Relaxed structures from a DFT study of interstitial B in CdS (F-43m)

They can include metastable forms and reference structures, such as a clean host or a free molecule. Learned potentials proposed many of the starting structures, and made any amorphous part.

A periodic cell (BCd64S64, charge +2, atomic moments summing to 0.6 μB), relaxed in r2SCAN:
129
Lattice="-11.755 0 11.755 0 11.755 11.755 -11.755 11.755 0" pbc="T T T"
Cd -5.813 2.988 2.875
Cd -8.773 5.956 2.87
Cd -11.758 8.539 3.226
Cd -14.965 11.753 3.21
S -4.345 4.454 4.345
S -7.301 7.414 4.344
S -10.314 10.311 4.317
S -13.2 13.196 4.319
Cd -8.717 3.046 5.753
Cd -2.874 2.988 5.812
Cd -5.809 5.952 5.809
Cd -8.772 8.883 5.811
Cd -11.749 11.763 5.865
Cd -5.982 0.058 5.983
Cd -11.701 5.766 5.993
S -7.276 4.481 7.277
S -10.25 7.406 7.278
S -4.343 7.414 7.302
S -13.22 10.291 7.305
S -7.319 10.319 7.32
S -10.288 13.224 7.329
S -16.103 13.264 7.278
S -13.191 16.195 7.321
Cd -8.726 0.194 8.727
Cd -11.581 3.019 8.738
Cd -5.751 3.047 8.717
Cd -8.72 5.998 8.72
Cd -2.87 5.955 8.774
Cd -11.72 8.855 8.772
Cd -5.811 8.883 8.771
Cd -14.657 11.796 8.772
Cd -8.798 11.776 8.797
Cd -11.736 14.717 8.798
Cd -14.688 5.875 8.857
Cd -17.639 8.83 8.854
S -10.204 4.523 10.205
S -13.196 7.387 10.237
S -16.124 10.316 10.237
S -18.977 13.315 10.203
S -7.277 7.406 10.251
S -10.26 10.303 10.26
S -4.317 10.311 10.315
S -7.329 13.223 10.289
S -13.206 13.252 10.261
S -16.099 16.241 10.251
S -10.289 16.187 10.29
S -13.197 19.207 10.316
B -11.289 0.46 11.292
Cd -8.736 3.019 11.581
Cd -5.992 5.767 11.702
Cd -17.608 5.91 11.722
Cd -11.682 5.976 11.683
Cd -14.644 8.87 11.713
Cd -8.772 8.856 11.72
Cd -17.534 11.833 11.684
Cd -11.716 11.796 11.716
Cd -5.865 11.763 11.749
Cd -14.654 14.745 11.718
Cd -8.798 14.717 11.736
Cd -11.748 17.659 11.749
Cd -14.581 2.933 11.8
Cd -3.225 8.539 11.759
Cd -20.578 8.947 11.79
Cd -12.547 22.662 12.551
S -22.17 13.098 12.74
S -13.149 4.483 13.149
S -16.123 7.389 13.165
S -10.236 7.386 13.197
S -13.185 10.326 13.185
S -7.304 10.29 13.222
S -19.026 10.368 13.15
S -4.319 13.196 13.202
S -16.121 13.28 13.196
S -10.26 13.252 13.207
S -19.17 16.096 13.242
S -13.218 16.213 13.219
S -7.321 16.194 13.192
S -10.315 19.207 13.198
S -16.363 18.903 13.311
S -13.902 21.358 13.903
Cd -11.798 2.935 14.583
Cd -14.646 5.947 14.645
Cd -17.566 8.87 14.645
Cd -11.713 8.87 14.644
Cd -20.587 11.724 14.569
Cd -14.641 11.804 14.641
Cd -8.855 5.876 14.688
Cd -8.772 11.796 14.658
Cd -17.639 14.657 14.689
Cd -11.718 14.745 14.654
Cd -14.743 17.559 14.744
Cd -17.708 20.526 14.745
S -13.165 7.389 16.123
S -16.121 10.35 16.121
S -10.236 10.316 16.125
S -19.169 13.185 16.103
S -13.196 13.28 16.122
S -7.278 13.263 16.105
S -22.079 16.101 16.106
S -10.25 16.241 16.101
S -16.216 16.094 16.217
S -19.173 19.052 16.218
S -13.309 18.903 16.364
S -16.354 21.958 16.356
Cd -11.683 11.834 17.534
Cd -11.721 5.911 17.608
Cd -8.853 8.83 17.639
Cd -14.645 8.871 17.566
Cd -17.607 11.79 17.606
Cd -20.577 14.69 17.615
Cd -14.689 14.656 17.639
Cd -17.662 17.608 17.663
Cd -14.744 20.525 17.709
S -13.15 10.368 19.026
S -10.203 13.314 18.98
S -19.132 16.136 19.133
S -16.103 13.184 19.17
S -13.242 16.096 19.171
S -16.216 19.052 19.174
S -22.078 19.167 19.168
S -19.165 22.034 19.166
Cd -11.79 8.945 20.577
Cd -14.57 11.722 20.588
Cd -17.615 14.69 20.579
Cd -20.579 17.656 20.58
S -16.105 16.099 22.081
S -19.168 19.167 22.08
S -12.739 13.096 22.172
S -22.157 22.532 22.158

A periodic cell (BCd27S27, charge +1), relaxed in r2SCAN:
55
Lattice="-8.8163 0 8.8163 0 8.8163 8.8163 -8.8163 8.8163 0" pbc="T T T"
Cd -8.832 5.888 2.955
S -4.38 4.434 4.334
S -7.285 7.313 4.389
B -10.216 10.812 4.351
S -10.574 9.226 4.675
Cd -5.873 0.066 5.886
Cd -8.82 2.978 5.876
Cd -2.984 3.138 5.934
Cd -11.774 5.894 5.881
Cd -5.815 5.859 5.867
Cd -8.485 8.494 6.227
S -7.31 4.41 7.332
S -4.391 7.361 7.337
S -13.199 10.357 7.33
S -10.202 13.25 7.336
S -7.326 10.356 7.355
S -10.309 7.279 7.452
Cd -11.74 2.999 8.775
Cd -8.752 5.848 8.844
Cd -2.933 5.853 8.762
Cd -14.696 5.957 8.833
Cd -11.756 8.884 8.822
Cd -5.858 8.859 8.784
Cd -14.73 11.737 8.848
Cd -8.82 0.114 8.856
Cd -8.809 11.787 8.875
S -10.263 16.128 10.223
S -10.342 4.501 10.251
S -7.327 7.392 10.26
S -13.265 7.456 10.288
S -10.277 10.309 10.302
S -4.424 10.355 10.253
S -13.214 13.224 10.255
S -7.335 13.274 10.291
S -16.271 10.415 10.396
Cd -3.301 8.487 11.402
Cd -5.918 5.85 11.686
Cd -11.77 6.007 11.717
Cd -8.885 3.227 11.827
Cd -8.805 8.843 11.758
Cd -14.733 8.928 11.758
Cd -11.757 11.791 11.758
Cd -5.918 11.784 11.759
S -10.275 7.378 13.23
S -13.219 10.319 13.234
S -7.348 10.313 13.228
S -10.297 13.252 13.236
S -13.335 16.097 13.236
S -16.127 13.321 13.285
Cd -8.767 6.008 14.728
Cd -11.744 8.858 14.686
Cd -14.654 11.817 14.679
S -10.29 10.321 16.16
S -13.247 13.276 16.19
S -16.15 16.274 16.22

A periodic cell (BCd27S27, charge +3), relaxed in HSE06:
55
Lattice="-8.8163 0 8.8163 0 8.8163 8.8163 -8.8163 8.8163 0" pbc="T T T"
Cd -11.74 8.817 2.933
Cd -3.115 6.039 3.13
Cd -5.652 8.605 3.123
Cd -8.815 11.787 3.333
S -4.379 4.35 4.392
S -7.354 7.352 4.374
S -10.316 10.229 4.48
Cd -3.115 8.602 5.67
Cd -5.836 0.01 5.847
Cd -8.681 3.071 5.78
Cd -11.733 5.909 5.828
Cd -5.797 5.936 5.807
Cd -8.807 8.79 5.916
Cd -11.764 11.728 5.941
Cd -5.911 11.717 5.912
Cd -8.813 14.642 5.942
S -7.244 4.497 7.252
S -10.287 7.314 7.346
S -4.364 7.345 7.372
S -7.337 10.244 7.35
S -13.238 10.254 7.378
S -10.276 13.183 7.364
Cd -5.768 3.079 8.69
Cd -8.689 5.963 8.685
Cd -11.696 8.842 8.789
Cd -5.915 8.779 8.821
Cd -8.794 11.727 8.812
Cd -3.328 11.762 8.801
Cd -11.739 14.637 8.825
Cd -5.913 14.634 8.822
Cd -8.781 17.282 8.822
B -9.21 2.569 9.217
S -10.016 4.014 10.016
S -16.561 10.605 9.999
S -13.198 7.317 10.231
S -7.348 7.303 10.295
S -4.471 10.222 10.324
S -10.262 10.261 10.277
S -13.216 13.203 10.302
S -7.343 13.186 10.291
S -10.306 16.091 10.328
Cd -8.78 8.837 11.709
Cd -11.685 11.767 11.697
Cd -14.645 14.721 11.741
Cd -5.927 11.725 11.773
Cd -8.804 14.634 11.756
S -10.217 7.317 13.218
S -13.195 10.317 13.21
S -7.364 10.251 13.248
S -10.286 13.203 13.229
S -13.202 16.172 13.207
S -16.085 13.273 13.281
S -13.266 13.268 16.085
S -16.098 16.115 16.121
S -9.985 10.589 16.575

A periodic cell (BCd27S27, charge +2, net moment 1 μB), relaxed in HSE06:
55
Lattice="-8.8163 0 8.8163 0 8.8163 8.8163 -8.8163 8.8163 0" pbc="T T T"
Cd -5.797 3.042 2.787
S -4.338 4.476 4.291
S -7.393 7.338 4.298
S -10.287 10.242 4.298
Cd -2.835 3.042 5.745
Cd -5.797 5.973 5.745
Cd -5.858 0.192 5.812
Cd -8.651 2.93 5.839
Cd -8.817 8.822 5.82
Cd -5.913 11.726 5.864
S -7.276 4.497 7.229
S -13.114 10.368 7.225
S -10.283 7.347 7.265
S -4.351 7.339 7.342
S -7.379 10.258 7.328
S -10.281 13.309 7.344
B -8.393 0.39 8.351
Cd -5.882 2.933 8.6
Cd -8.753 5.954 8.705
Cd -11.681 8.891 8.706
Cd -3.24 5.596 8.795
Cd -14.694 5.971 8.83
Cd -5.874 8.825 8.764
Cd -8.814 11.782 8.763
Cd -11.695 2.949 8.852
Cd -9.643 16.719 9.607
S -16.344 10.099 9.798
S -10.223 4.469 10.176
S -7.312 7.347 10.237
S -13.163 7.421 10.176
S -4.35 10.243 10.239
S -10.278 10.33 10.234
S -7.392 13.308 10.233
S -13.443 13 10.353
S -11.003 15.438 10.956
Cd -8.899 2.951 11.647
Cd -14.711 8.757 11.629
Cd -8.752 8.891 11.634
Cd -11.701 5.951 11.651
Cd -5.983 5.834 11.758
Cd -11.808 11.653 11.761
Cd -3.219 8.799 11.983
Cd -8.846 14.407 12.007
S -10.224 7.421 13.116
S -7.272 10.369 13.073
S -13.284 10.175 13.236
S -16.263 13.168 13.237
S -10.4 12.998 13.401
S -13.429 16.051 13.386
Cd -8.882 5.966 14.641
Cd -11.681 8.755 14.66
Cd -11.807 14.649 14.755
S -13.285 13.167 16.219
S -9.847 10.093 16.304
S -16.312 16.605 16.266

A periodic cell (BCd27S27, charge +1), relaxed in HSE06:
55
Lattice="-8.8163 0 8.8163 0 8.8163 8.8163 -8.8163 8.8163 0" pbc="T T T"
Cd -5.856 2.995 2.873
Cd -8.782 5.915 2.895
Cd -0.015 2.952 2.966
S -4.345 4.425 4.311
S -7.325 7.367 4.365
S -10.298 10.275 4.4
Cd -5.787 5.91 5.742
Cd -2.913 2.999 5.828
Cd -8.771 8.851 5.827
B -7.037 4.598 6.992
S -10.297 7.389 7.288
S -4.404 7.361 7.288
S -13.229 10.326 7.292
S -7.343 10.311 7.309
S -10.277 13.25 7.311
S -8.043 3.78 8.024
Cd -2.936 5.914 8.75
Cd -5.864 8.849 8.735
Cd -14.685 5.916 8.793
Cd -11.741 8.888 8.756
Cd -8.802 11.798 8.77
Cd -2.99 11.769 8.798
Cd -8.834 17.603 8.809
Cd -9.121 6.168 9.084
Cd -14.488 11.502 9.083
S -13.196 7.398 10.222
S -10.272 10.326 10.244
S -7.339 13.251 10.244
S -10.354 4.394 10.328
S -7.323 7.388 10.265
S -4.428 10.273 10.26
S -13.225 13.271 10.27
S -10.31 16.147 10.276
S -16.199 10.21 10.352
Cd -11.763 5.969 11.738
Cd -2.946 8.834 11.729
Cd -8.786 8.89 11.714
Cd -11.734 11.807 11.71
Cd -5.9 5.9 11.763
Cd -14.64 8.803 11.767
S -10.248 7.399 13.174
S -13.203 10.332 13.179
S -7.317 10.328 13.201
S -16.17 13.239 13.208
S -10.291 13.275 13.197
S -13.238 16.181 13.207
Cd -9.102 11.51 14.464
Cd -11.794 8.803 14.62
Cd -8.821 5.918 14.663
Cd -5.894 8.821 14.68
Cd -14.689 11.781 14.661
Cd -11.795 14.717 14.678
S -13.232 13.241 16.141
S -16.165 16.179 16.143
S -10.371 10.211 16.173

A periodic cell (BCd27S27, net moment 1 μB), relaxed in HSE06:
55
Lattice="-8.8163 0 8.8163 0 8.8163 8.8163 -8.8163 8.8163 0" pbc="T T T"
Cd -2.644 0.246 2.642
Cd -2.953 5.781 2.935
Cd -5.884 8.739 2.935
S -4.409 4.295 4.41
S -7.348 7.252 4.4
S -10.142 10.34 4.381
S -12.863 8.55 4.77
Cd -5.885 5.781 5.865
Cd -8.865 8.705 5.858
Cd -2.951 8.739 5.866
Cd -5.921 11.638 5.88
Cd -11.753 11.659 5.883
Cd -8.841 14.599 5.857
Cd -6.176 0.246 6.171
S -7.375 4.345 7.346
S -10.342 7.216 7.295
S -4.41 7.248 7.328
S -7.38 10.151 7.343
S -10.282 13.129 7.352
S -13.255 10.34 7.494
Cd -8.838 5.86 8.797
Cd -11.779 8.706 8.772
Cd -5.903 8.695 8.804
Cd -8.821 11.65 8.814
Cd -11.777 14.599 8.792
Cd -5.868 14.589 8.841
Cd -8.815 17.538 8.817
Cd -14.747 11.794 8.911
S -4.427 10.249 10.189
S -10.289 4.344 10.261
S -7.332 7.23 10.304
S -13.235 7.252 10.289
S -16.174 10.192 10.278
S -10.293 10.152 10.255
S -7.346 13.109 10.289
S -13.203 13.165 10.309
S -10.271 16.049 10.273
Cd -8.831 8.697 11.731
Cd -11.756 11.639 11.714
Cd -17.54 11.793 11.705
Cd -5.867 11.646 11.766
Cd -8.795 14.589 11.765
Cd -14.598 14.664 11.854
S -10.305 7.248 13.223
S -13.232 10.196 13.219
S -7.444 10.251 13.207
S -10.279 13.098 13.177
S -16.14 13.164 13.248
B -13.21 15.73 13.243
Cd -11.839 14.495 14.614
Cd -8.869 11.719 14.715
S -10.283 10.178 16.167
S -13.275 13.096 16.174
S -16.176 16.048 16.179
Cd -11.735 11.718 17.582

A periodic cell (BCd27S27, charge -1), relaxed in HSE06:
55
Lattice="-8.8163 0 8.8163 0 8.8163 8.8163 -8.8163 8.8163 0" pbc="T T T"
Cd -5.885 5.886 0.009
Cd -8.806 5.888 2.933
Cd -3.076 5.966 2.974
Cd -0.342 3.16 3.275
S -7.325 7.393 4.333
S -4.408 4.33 4.409
S -10.334 10.134 4.451
Cd -5.84 5.97 5.737
Cd -8.797 8.689 5.921
Cd -11.758 11.689 5.874
Cd -5.883 11.684 5.925
Cd -8.853 14.774 6.014
S -7.272 4.429 7.121
S -4.375 7.318 7.319
S -13.182 10.137 7.301
S -10.288 13.141 7.348
S -10.248 7.187 7.386
S -7.35 10.178 7.386
Cd -5.536 3.17 8.475
Cd -8.782 5.59 8.849
Cd -11.712 8.69 8.837
Cd -5.903 8.677 8.84
Cd -8.806 11.698 8.827
Cd -2.981 11.685 8.824
Cd -11.619 14.776 8.782
Cd -17.471 9.083 8.978
S -13.001 13.237 10.217
S -7.359 3.265 10.272
S -7.351 7.157 10.284
S -13.299 7.389 10.308
S -10.248 10.181 10.284
S -4.446 10.179 10.288
B -16.158 10.311 10.288
S -7.348 13.176 10.286
S -10.211 16.199 10.264
S -10.509 4.426 10.357
Cd -14.841 9.098 11.603
Cd -8.795 8.678 11.731
Cd -5.891 11.699 11.743
Cd -14.748 14.389 11.707
Cd -11.806 17.496 11.731
Cd -11.707 11.688 11.751
S -7.346 10.18 13.188
S -13.207 10.297 13.241
S -10.255 13.189 13.201
S -13.273 15.993 13.178
S -10.314 7.317 13.257
S -16.236 13.231 13.449
Cd -14.718 17.499 14.646
Cd -11.749 8.872 14.7
Cd -8.807 11.687 14.653
Cd -11.76 14.621 14.69
S -10.287 10.294 16.161
S -13.25 13.187 16.192
S -16.186 16.198 16.237

A periodic cell (BCd27S27, charge +2, net moment 1 μB), relaxed in HSE06:
55
Lattice="-8.8163 0 8.8163 0 8.8163 8.8163 -8.8163 8.8163 0" pbc="T T T"
Cd -2.884 0.022 2.902
Cd -5.735 8.704 3.04
Cd -3.07 6.032 3.074
Cd -8.825 11.735 3.288
S -4.363 4.377 4.377
S -7.344 7.368 4.362
S -10.322 10.22 4.505
Cd -3.051 8.694 5.724
Cd -5.823 0.017 5.835
Cd -11.722 5.909 5.831
Cd -5.798 5.943 5.807
Cd -8.729 3.01 5.877
Cd -8.806 8.776 5.93
Cd -11.772 11.742 5.939
Cd -5.893 11.746 5.904
Cd -8.796 14.654 5.902
S -7.244 4.498 7.25
S -7.33 10.26 7.345
S -10.269 13.206 7.344
S -10.277 7.302 7.365
S -4.349 7.367 7.355
S -13.242 10.273 7.37
Cd -5.861 3.021 8.736
Cd -8.742 5.868 8.751
Cd -5.918 8.775 8.819
Cd -11.697 8.854 8.768
Cd -8.797 11.745 8.809
Cd -3.276 11.727 8.839
Cd -11.758 14.633 8.813
Cd -5.889 14.647 8.804
Cd -8.806 17.274 8.817
B -9.394 2.335 9.411
S -10.027 4.015 10.042
S -16.521 10.536 10.014
S -13.206 7.347 10.228
S -7.356 7.305 10.29
S -4.489 10.214 10.34
S -10.264 10.276 10.275
S -13.229 13.198 10.282
S -7.327 13.203 10.284
S -10.31 16.058 10.327
Cd -5.822 5.913 11.732
Cd -8.762 8.855 11.709
Cd -11.689 11.799 11.701
Cd -5.925 11.738 11.785
Cd -8.799 14.629 11.772
S -10.222 7.344 13.216
S -13.197 10.327 13.197
S -10.267 13.194 13.246
S -16.097 13.254 13.245
S -13.186 16.174 13.199
S -7.357 10.269 13.255
S -13.227 13.249 16.11
S -16.093 16.117 16.11
S -10.003 10.527 16.542

A periodic cell (BCd27S27, charge +3), relaxed in DD-RSH-CAM:
55
Lattice="-8.8163 0 8.8163 0 8.8163 8.8163 -8.8163 8.8163 0" pbc="T T T"
Cd -11.74 8.817 2.933
Cd -3.095 6.02 3.11
Cd -5.666 8.623 3.107
Cd -8.814 11.787 3.33
S -4.377 4.354 4.389
S -7.351 7.355 4.372
S -10.316 10.229 4.481
Cd -3.099 8.62 5.684
Cd -5.836 0.009 5.846
Cd -8.685 3.067 5.782
Cd -11.734 5.908 5.828
Cd -5.801 5.932 5.811
Cd -8.807 8.788 5.916
Cd -11.766 11.727 5.941
Cd -5.909 11.717 5.909
Cd -8.812 14.644 5.94
S -7.249 4.493 7.257
S -10.289 7.314 7.346
S -7.336 10.244 7.349
S -4.362 7.348 7.369
S -13.239 10.253 7.38
S -10.277 13.184 7.363
Cd -5.77 3.075 8.694
Cd -8.693 5.962 8.688
Cd -11.698 8.84 8.791
Cd -5.915 8.777 8.821
Cd -8.794 11.726 8.812
Cd -3.326 11.762 8.801
Cd -11.741 14.637 8.825
Cd -5.911 14.636 8.822
Cd -8.781 17.285 8.822
B -9.209 2.57 9.216
S -10.015 4.011 10.016
S -16.563 10.606 9.999
S -13.197 7.317 10.235
S -7.349 7.303 10.296
S -4.472 10.222 10.324
S -10.263 10.261 10.277
S -13.217 13.202 10.304
S -7.342 13.187 10.291
S -10.306 16.09 10.328
Cd -8.782 8.835 11.71
Cd -11.686 11.765 11.699
Cd -14.645 14.72 11.742
Cd -5.927 11.724 11.775
Cd -8.805 14.634 11.758
S -10.221 7.317 13.218
S -7.366 10.25 13.249
S -13.194 10.316 13.21
S -10.288 13.202 13.23
S -13.201 16.173 13.206
S -16.084 13.275 13.281
S -13.267 13.27 16.083
S -16.097 16.116 16.12
S -9.986 10.589 16.578

A periodic cell (BCd27S27, charge +2, net moment 1 μB), relaxed in DD-RSH-CAM:
55
Lattice="-8.8163 0 8.8163 0 8.8163 8.8163 -8.8163 8.8163 0" pbc="T T T"
Cd -5.796 3.044 2.781
S -4.338 4.477 4.291
S -7.394 7.341 4.291
S -10.285 10.242 4.291
Cd -2.83 3.043 5.745
Cd -5.796 5.978 5.743
Cd -5.86 0.193 5.814
Cd -8.649 2.928 5.843
Cd -8.817 8.822 5.817
Cd -5.912 11.726 5.863
S -7.274 4.501 7.226
S -13.111 10.371 7.223
S -10.283 7.348 7.264
S -4.344 7.341 7.344
S -7.379 10.259 7.328
S -10.279 13.317 7.345
B -8.391 0.394 8.349
Cd -5.885 2.931 8.598
Cd -8.754 5.953 8.705
Cd -11.681 8.89 8.707
Cd -11.69 2.947 8.846
Cd -3.245 5.591 8.8
Cd -14.695 5.975 8.825
Cd -5.872 8.825 8.764
Cd -8.814 11.785 8.762
Cd -9.645 16.716 9.609
S -16.347 10.096 9.798
S -10.223 4.468 10.177
S -7.311 7.347 10.237
S -13.165 7.421 10.176
S -4.343 10.243 10.237
S -10.278 10.332 10.233
S -7.394 13.316 10.231
S -13.45 12.994 10.357
S -11.009 15.433 10.962
Cd -8.893 2.949 11.642
Cd -14.711 8.761 11.626
Cd -8.752 8.891 11.635
Cd -11.701 5.952 11.651
Cd -5.984 5.833 11.759
Cd -11.809 11.651 11.761
Cd -3.223 8.794 11.987
Cd -8.851 14.401 12.012
S -10.224 7.421 13.117
S -7.27 10.373 13.069
S -13.285 10.173 13.237
S -16.266 13.168 13.237
S -10.404 12.992 13.407
S -13.435 16.048 13.392
Cd -8.876 5.97 14.642
Cd -11.677 8.759 14.661
Cd -11.807 14.648 14.756
S -13.286 13.167 16.221
S -9.847 10.09 16.308
S -16.315 16.606 16.269

A periodic cell (BCd27S27, charge +1), relaxed in DD-RSH-CAM:
55
Lattice="-8.8163 0 8.8163 0 8.8163 8.8163 -8.8163 8.8163 0" pbc="T T T"
Cd -5.857 2.992 2.872
Cd -8.784 5.914 2.893
Cd -0.015 2.951 2.966
S -4.343 4.419 4.31
S -7.33 7.368 4.365
S -10.299 10.275 4.399
Cd -5.778 5.918 5.732
Cd -2.912 2.996 5.829
Cd -8.773 8.852 5.828
B -7.039 4.598 6.994
S -10.295 7.388 7.287
S -4.404 7.362 7.292
S -13.232 10.33 7.291
S -7.343 10.312 7.31
S -10.277 13.251 7.312
S -8.044 3.778 8.025
Cd -5.865 8.85 8.737
Cd -14.684 5.916 8.793
Cd -2.934 5.913 8.752
Cd -11.74 8.889 8.751
Cd -8.802 11.797 8.77
Cd -2.991 11.768 8.798
Cd -8.834 17.602 8.809
Cd -9.117 6.162 9.081
Cd -14.495 11.503 9.083
S -13.194 7.401 10.22
S -10.273 10.325 10.245
S -7.339 13.251 10.244
S -10.356 4.392 10.329
S -7.322 7.387 10.263
S -4.427 10.273 10.26
S -13.227 13.272 10.268
S -10.31 16.148 10.276
S -16.202 10.208 10.354
Cd -11.763 5.968 11.739
Cd -2.947 8.833 11.729
Cd -8.781 8.891 11.713
Cd -11.733 11.811 11.71
Cd -5.899 5.9 11.762
Cd -14.641 8.801 11.768
S -10.246 7.401 13.172
S -13.201 10.335 13.177
S -7.316 10.332 13.203
S -16.17 13.24 13.208
S -10.289 13.276 13.199
S -13.239 16.182 13.207
Cd -9.103 11.51 14.471
Cd -11.795 8.802 14.621
Cd -8.821 5.917 14.663
Cd -5.894 8.821 14.68
Cd -14.689 11.78 14.661
Cd -11.794 14.717 14.677
S -13.231 13.241 16.141
S -16.165 16.18 16.143
S -10.374 10.209 16.175

A periodic cell (BCd27S27, net moment 1 μB), relaxed in DD-RSH-CAM:
55
Lattice="-8.8163 0 8.8163 0 8.8163 8.8163 -8.8163 8.8163 0" pbc="T T T"
Cd -2.646 0.248 2.645
Cd -2.954 5.78 2.935
Cd -5.884 8.739 2.935
S -4.409 4.294 4.411
S -7.347 7.252 4.4
S -10.138 10.344 4.38
S -12.859 8.55 4.775
Cd -5.884 5.781 5.865
Cd -8.865 8.706 5.855
Cd -2.951 8.739 5.866
Cd -5.921 11.635 5.881
Cd -11.754 11.656 5.882
Cd -8.842 14.599 5.859
Cd -6.172 0.247 6.17
S -7.375 4.344 7.345
S -10.34 7.219 7.297
S -4.41 7.248 7.328
S -7.382 10.15 7.343
S -10.283 13.128 7.351
S -13.256 10.344 7.497
Cd -8.839 5.856 8.797
Cd -11.781 8.707 8.772
Cd -5.902 8.696 8.803
Cd -8.82 11.651 8.815
Cd -11.775 14.598 8.791
Cd -5.869 14.589 8.842
Cd -8.816 17.532 8.817
Cd -14.748 11.796 8.913
S -4.427 10.25 10.186
S -10.29 4.344 10.261
S -7.335 7.233 10.3
S -13.235 7.252 10.289
S -16.175 10.19 10.276
S -10.293 10.151 10.253
S -7.345 13.108 10.29
S -13.2 13.166 10.31
S -10.273 16.047 10.275
Cd -8.832 8.698 11.733
Cd -11.755 11.637 11.713
Cd -17.537 11.795 11.705
Cd -5.866 11.642 11.767
Cd -8.794 14.589 11.765
Cd -14.607 14.659 11.845
S -10.306 7.248 13.223
S -13.232 10.197 13.219
S -7.447 10.252 13.207
S -10.28 13.099 13.175
B -13.211 15.733 13.242
S -16.14 13.165 13.251
Cd -11.831 14.496 14.622
Cd -8.872 11.72 14.714
S -10.282 10.177 16.169
S -13.276 13.098 16.173
S -16.174 16.047 16.177
Cd -11.736 11.719 17.58

A periodic cell (BCd27S27, charge -1), relaxed in DD-RSH-CAM:
55
Lattice="-8.8163 0 8.8163 0 8.8163 8.8163 -8.8163 8.8163 0" pbc="T T T"
Cd -5.885 5.884 0.009
Cd -8.806 5.886 2.933
Cd -3.079 5.967 2.976
Cd -0.342 3.166 3.275
S -7.327 7.395 4.33
S -4.407 4.329 4.41
S -10.333 10.132 4.449
Cd -5.839 5.972 5.734
Cd -8.798 8.688 5.923
Cd -11.758 11.682 5.874
Cd -5.885 11.684 5.928
Cd -8.854 14.775 6.017
S -7.272 4.432 7.116
S -4.376 7.318 7.32
S -13.184 10.135 7.302
S -10.29 13.14 7.346
S -10.245 7.183 7.389
S -7.351 10.178 7.387
Cd -5.536 3.175 8.475
Cd -11.711 8.689 8.836
Cd -5.904 8.675 8.841
Cd -8.806 11.698 8.826
Cd -2.984 11.685 8.826
Cd -11.616 14.778 8.781
Cd -8.78 5.583 8.85
Cd -17.479 9.081 8.971
S -12.996 13.24 10.217
S -7.359 3.271 10.272
S -7.351 7.154 10.284
S -13.301 7.392 10.306
S -10.247 10.18 10.284
S -4.448 10.179 10.289
B -16.158 10.317 10.288
S -7.348 13.175 10.285
S -10.208 16.201 10.266
S -10.514 4.429 10.357
Cd -14.833 9.096 11.611
Cd -8.793 8.677 11.73
Cd -11.704 11.688 11.749
Cd -5.89 11.698 11.744
Cd -14.749 14.382 11.705
Cd -11.807 17.495 11.732
S -7.345 10.179 13.187
S -13.203 10.301 13.244
S -10.255 13.19 13.202
S -13.277 15.989 13.174
S -10.313 7.318 13.257
S -16.236 13.234 13.454
Cd -14.717 17.498 14.645
Cd -11.749 8.869 14.7
Cd -8.805 11.687 14.651
Cd -11.76 14.621 14.69
S -10.29 10.298 16.158
S -13.25 13.188 16.191
S -16.184 16.2 16.239

A periodic cell (BCd27S27, charge +2, net moment 1 μB), relaxed in DD-RSH-CAM:
55
Lattice="-8.8163 0 8.8163 0 8.8163 8.8163 -8.8163 8.8163 0" pbc="T T T"
Cd -2.882 0.024 2.9
Cd -5.75 8.723 3.021
Cd -3.05 6.015 3.054
Cd -8.825 11.734 3.287
S -4.36 4.382 4.374
S -7.339 7.373 4.358
S -10.322 10.22 4.509
Cd -3.032 8.713 5.741
Cd -5.823 0.015 5.835
Cd -11.723 5.909 5.83
Cd -5.799 5.942 5.808
Cd -8.731 3.007 5.878
Cd -8.805 8.773 5.93
Cd -11.774 11.743 5.939
Cd -5.89 11.746 5.901
Cd -8.796 14.656 5.899
S -7.246 4.497 7.252
S -7.328 10.261 7.343
S -10.269 13.208 7.342
S -10.278 7.301 7.367
S -4.345 7.372 7.351
S -13.243 10.272 7.372
Cd -5.862 3.019 8.738
Cd -8.743 5.866 8.753
Cd -5.918 8.772 8.818
Cd -11.699 8.852 8.771
Cd -8.797 11.745 8.809
Cd -3.275 11.726 8.839
Cd -11.76 14.633 8.813
Cd -5.887 14.65 8.804
Cd -8.806 17.275 8.818
B -9.4 2.329 9.417
S -10.027 4.012 10.042
S -16.524 10.536 10.015
S -13.207 7.348 10.234
S -7.358 7.304 10.291
S -4.493 10.213 10.341
S -10.264 10.276 10.275
S -13.23 13.197 10.283
S -7.326 13.205 10.284
S -10.31 16.055 10.328
Cd -5.822 5.912 11.734
Cd -8.764 8.852 11.711
Cd -11.691 11.796 11.703
Cd -5.925 11.739 11.787
Cd -8.799 14.629 11.774
S -10.228 7.344 13.216
S -13.197 10.322 13.197
S -10.268 13.193 13.246
S -16.096 13.256 13.246
S -13.183 16.178 13.196
S -7.358 10.268 13.256
S -13.228 13.251 16.109
S -16.092 16.117 16.108
S -10.004 10.527 16.545
